Tetragonal Ga2AlP2N from first principles

This crystal was built from Ga2AlP2As (I-4m2; itself made from GaP by substitution) by replacing As by N.

VASP relaxed the cell in PBEsol, with PBE PAW potentials (N, Al, P, Ga_d), a 520 eV cutoff, Gaussian smearing of 0.02 eV. That geometry also served for the hybrid HSE06@PBE (GPAW). A copy was also relaxed with the machine-learned potential PET-OMat-S.

Computing times, on virtual CPUs of a shared server
Method | k-points | One run
PBEsol (VASP) | 6×6×6 | not given
revTPSS (VASP) | 6×6×6 | not given
HSE06@PBE (GPAW) | 3×3×3 | 98 s on 2 CPUs
PET-OMat-S | n/a | under 1 s on 1 CPU
One run is the wall time to compute the 6-atom cell from scratch, at fixed geometry with those k-points, plus any analysis of its bands, orbitals and charges, which differs between methods.

The formation energy's elemental references include orthorhombic P. The hardness isn't simulated, but is estimated as 0.151 times the shear modulus, by Teter's empirical rule. In tests on known covalent crystals, that was typically within 20% of the measured hardness, and at times 50% off. It leaves out the hardening of real samples by alloying, dopants and other defects.

data_Ga2AlP2N
_symmetry_space_group_name_H-M 'I-4m2'
_symmetry_Int_Tables_number 119
_cell_length_a 3.642
_cell_length_b 3.642
_cell_length_c 15.343
_cell_angle_alpha 90
_cell_angle_beta 90
_cell_angle_gamma 90
loop_
_atom_site_label
_atom_site_fract_x
_atom_site_fract_y
_atom_site_fract_z
Al1 0 0 0
P1 0.5 0 0.0935
Ga1 0 0 0.3139
N1 0 0.5 0.25

Band gap (eV): PBEsol gives 0.62, HSE06@PBE gives 1.51
Formation energy (eV/atom): PBEsol gives −0.338, PET-OMat-S gives −0.344
Volume per atom (Å³): PBEsol gives 16.95, PET-OMat-S gives 17.49
Bulk modulus (GPa): PBEsol gives 105, PET-OMat-S gives 95
Vickers hardness estimate (GPa): PBEsol gives 8.5, PET-OMat-S gives 8.6
Harmonic-mean electron mass (m_e): PBEsol gives 0.149

In PBEsol the gap is direct; the valence edge is mainly P p.

At 0 K, PBEsol finds no imaginary vibration at the zone centre.